Ca2CrP2O9 (P21/m)

The starting structure is that of Ca2AlP2O9 (P21/m), with Al replaced by Cr.

VASP relaxed the atoms and the lattice in PBE+U, with PBE PAW potentials (O, P, Ca_pv, Cr_pv), a 520 eV cutoff, Gaussian smearing of 0.05 eV, U = 3.7 eV on Cr d and 3×4×3 k-points along the computed cell's own vectors. r2SCAN was run once at that geometry, with no U, from the same starting spins. Its potential for Cr has the 3p shell in the core. The spins are collinear and spin–orbit coupling is left out, so no moment has an orbital part. An atom's moment is the part within a sphere round it, so the atoms' moments needn't add up to the cell's. In a test, such moments on V to Ni lay typically 0.2 to 0.4 μB from measured ordered moments. In a test, a search of spin orders like the one below ended with antiparallel spins for three in four known antiferromagnets, and with parallel ones for seven in eight ferromagnets.

Computing times, on virtual CPUs of a shared server
Method | k-points | Work | Runs | Total CPU time
PBE+U (VASP) | 3×4×3 | 1 cell of 28 atoms, relaxed | 3 | 1.9 h
r2SCAN (VASP) | 3×4×3 | 1 cell of 28 atoms, fixed geometry | 1 | 62 min
A total includes any relaxation, mostly from another method's geometry, and further runs for band edges, spin states, other properties or references, whose cells and meshes can differ.

A machine-learned potential finds that the relaxed structure, once disturbed, distorts and gains about 7 meV per atom or more. The PBE+U formation energy is against the pure elements, each relaxed by the same method but with no U on Cr. It includes the fitted corrections of Wang et al. (2021) that the Materials Project uses: −0.687 eV for each O and −1.999 eV for each Cr. In a test on known compounds, such values lay typically 0.05 eV per atom from measured enthalpies, and over 0.18 in one case of ten. It doesn't show whether the crystal is stable against other compounds.

The crystal is monoclinic (P21/m). Its 28-atom cell in extended XYZ format, in Å:
28
Lattice="7.8951 0 -0.003 0 5.709 0 -3.3603 0 7.6409" pbc="T T T"
O 2.714 3.009 1.534
O 1.82 0.154 6.104
O 1.82 2.7 6.104
O 2.714 5.555 1.534
O 0.612 1.427 4.231
O 3.923 4.282 3.407
O 3.155 1.427 4.395
O 1.38 4.282 3.243
O -2.151 0.17 5.268
O 6.686 3.025 2.37
O 6.686 5.539 2.37
O -2.151 2.684 5.268
O -3.056 1.427 7.303
O 7.591 4.282 0.335
O -0.567 1.427 6.842
O 5.102 4.282 0.796
O 4.758 1.427 0.842
O -0.223 4.282 6.796
P -2.051 1.427 6.179
P 6.586 4.282 1.459
P 1.839 1.427 5.143
P 2.696 4.282 2.495
Ca 3.861 4.282 5.749
Ca 0.674 1.427 1.889
Ca -0.54 4.282 4.437
Ca 5.075 1.427 3.2
Cr 3.948 2.855 -0.002
Cr 3.948 0 -0.002

Spin moments in μB, in the same order of atoms:
PBE+U: −0.05 −0.05 −0.05 −0.05 −0.01 −0.01 −0.01 −0.01 0.00 0.00 0.00 0.00 0.00 0.00 0.00 0.00 −0.13 −0.13 0.00 0.00 0.01 0.01 0.00 0.00 0.00 0.00 2.24 2.24
r2SCAN: −0.04 −0.04 −0.04 −0.04 −0.01 −0.01 −0.01 −0.01 0.00 0.00 0.00 0.00 0.00 0.00 0.03 0.03 −0.12 −0.12 0.00 0.00 0.01 0.01 0.00 0.00 0.00 0.00 2.17 2.17

Net spin moment of the 28-atom cell: PBE+U gives 4.00 μB, r2SCAN gives 4.00 μB
Formation energy: PBE+U gives −2.949 eV/atom
Volume: PBE+U gives 12.30 Å³ per atom

In PBE+U the state given has parallel spins, and a gap at the computed k-points. Its spins started with sizes of 4 μB on Cr. The crystal was first relaxed from a start with parallel spins, and one other pattern of signs was then tried at that geometry. The first state is the one given. The other had antiparallel spins that cancel, and lay 38 meV per atom of Cr above it. An order that wasn't tried may lie lower. The relaxation kept the symmetry of the atoms and their starting spins. Any distortions of under 0.02 Å were then averaged out.